Relaxed structures: MnTiO3

In MnTiO3, every Ti atom was replaced by Ge, Zr, Sn or Hf. Each began in the structure of MnTiO3, and the atoms and the lattice relaxed within its symmetry.

MnGeO3 (R-3), spin-polarized, relaxed in PBE (VASP):
{"group": "R-3", "cell": {"a": 5.07, "c": 14.521}, "sites": [["Ge", "6c", 0, 0, 0.1569], ["Mn", "6c", 0, 0, 0.3636], ["O", "18f", 0.0133, 0.3791, 0.4254]]}

MnZrO3 (R-3), spin-polarized, relaxed in PBE (VASP):
{"group": "R-3", "cell": {"a": 5.451, "c": 14.509}, "sites": [["Mn", "6c", 0, 0, 0.36], ["O", "18f", 0.0118, 0.3069, 0.7531], ["Zr", "6c", 0, 0, 0.1452]]}

MnZrO3 (R-3), held on the lattice of MnTiO3, spin-polarized, relaxed in PBE (VASP):
{"group": "R-3", "cell": {"a": 5.142, "c": 14.329}, "sites": [["Mn", "6c", 0, 0, 0.3545], ["O", "18f", 0.001, 0.7001, 0.2484], ["Zr", "6c", 0, 0, 0.1426]]}
